Computed properties of HfScCu2Si2 (P21/m)

HfScCu2Si2 was built from ZrCuSi (Pnma) by making a 1 + 1 superlattice of Zr and Sc (100) planes, then replacing Zr by Hf.

Structure relaxed by r2SCAN in the program VASP. Also run on that structure: SG4 (VASP). Relaxed separately: PBEsol (VASP) and the machine-learned potential PET-OMAD-S.

Computing times, on virtual CPUs of a shared Intel Xeon server
Method | k-points | One run
r2SCAN (VASP) | 8×5×4 | not given
r2SCAN (GPAW) | 8×5×4 | 11 min on 8 CPUs
PBEsol (VASP) | 8×5×4 | not given
SG4 (VASP) | 8×5×4 | not given
PET-OMAD-S | n/a | under 1 s on 1 CPU
One run is the wall time to compute the 12-atom cell from scratch, at fixed geometry with those k-points, plus any analysis of its bands, orbitals and charges, which differs between methods.

SG4 is a GGA for solids, built on the semiclassical atom's expansion to fourth order. The density of states is a broadened average over interpolated bands, and can be 20% or more from the value at the Fermi level itself.

Property | r2SCAN | PBEsol | PET-OMAD-S | SG4
Formation energy (eV/atom) | −0.656 | −0.684 | −0.688 | n/a
Volume per atom (Å³) | 15.26 | 14.99 | 15.00 | n/a
Bulk modulus (GPa) | n/a | n/a | 128 | n/a
Density of states within 0.4 eV of E_F (states/eV per atom) | 0.41 | 0.45 | n/a | 0.45

It has no band gap in r2SCAN, and the states at the Fermi level are mainly Hf d and Sc d.

At 0 K, PET-OMAD-S finds no imaginary vibration in a supercell of 48 atoms.

The crystal is monoclinic, P21/m (No. 11), with a = 6.477 Å, b = 3.926 Å, c = 7.200 Å, β = 90.5°. Its sites are Si 2e (0.226, 3/4, 0.396), 2e (0.273, 1/4, 0.899); Cu 2e (0.329, 3/4, 0.075), 2e (0.159, 1/4, 0.571); Sc 2e (0.510, 1/4, 0.300); Hf 2e (0.009, 1/4, 0.194).